Computed properties of Mg2RuGa (P63/mmc)

The starting structure is a calculated one from the Alexandria database (agm002376052).

Structure relaxed by r2SCAN in our DFT code. Also run on that structure: the hybrid HSE06 (our DFT code). Relaxed separately: PBEsol (our DFT code) and the machine-learned potential PET-OMAD-S.

Computing times, on virtual CPUs of a shared AMD EPYC server
Method | k-points | One run
r2SCAN (our DFT code) | 11×11×5 | 36 s on 1 CPU
r2SCAN (VASP) | 11×11×5 | not given
PBEsol (our DFT code) | 11×11×5 | 32 s on 1 CPU
r2SCAN+SOC (our DFT code) | 11×11×5 | 84 s on 1 CPU
r2SCAN-L (VASP) | 11×11×5 | not given
HSE06 (our DFT code) | 10×10×5 | 49 s on 8 CPUs
PET-OMAD-S | n/a | under 1 s on 1 CPU
PBEsol+DMFT (w2dynamics) | 10×10×4 | not given
One run is the wall time to compute the 8-atom cell from scratch, at fixed geometry with those k-points, plus any analysis of its bands, orbitals and charges, which differs between methods. DMFT's k-points and times are for primitive cells, which can have fewer atoms, and one run covers its bands and all the iterations of its loop.

HSE06 tends to make a metal's bands too wide and its moments too large, so a GGA is often nearer to measurement. The density of states is a broadened average over interpolated bands, and can be 20% or more from the value at the Fermi level itself.

Formation energy (eV/atom): r2SCAN gives −0.208, PBEsol gives −0.171, PET-OMAD-S gives −0.194
Volume per atom (Å³): r2SCAN gives 17.49, PBEsol gives 17.31, PET-OMAD-S gives 17.27
Bulk modulus (GPa): PBEsol gives 92, PET-OMAD-S gives 89
Density of states at E_F (states/eV per atom): r2SCAN gives 0.50, HSE06 gives 0.42, PBEsol gives 0.51
Shear modulus (GPa): PBEsol gives 38, PET-OMAD-S gives 38
Debye temperature from elasticity (K): PBEsol gives 347, PET-OMAD-S gives 347
Highest phonon at Γ (cm⁻¹): PBEsol gives 312, PET-OMAD-S gives 307

It has no band gap in r2SCAN. It has none in HSE06 either. Dynamical mean-field theory (PBEsol+DMFT in w2dynamics; U = 4.7 eV and J = 0.62 eV on Ru d) describes the paramagnet at 600 K. Such results depend on U and J. The paramagnet is a Fermi liquid. It has a mass enhancement of 1.1 and no large unscreened d moment.

At 0 K, PBEsol finds no imaginary vibration at the zone centre.

data_Mg2RuGa
_symmetry_space_group_name_H-M 'P63/mmc'
_symmetry_Int_Tables_number 194
_cell_length_a 4.326
_cell_length_b 4.326
_cell_length_c 8.633
_cell_angle_alpha 90
_cell_angle_beta 90
_cell_angle_gamma 120
loop_
_atom_site_label
_atom_site_fract_x
_atom_site_fract_y
_atom_site_fract_z
Mg1 0.6667 0.3333 0.0814
Ga1 0 0 0.25
Ru1 0.3333 0.6667 0.25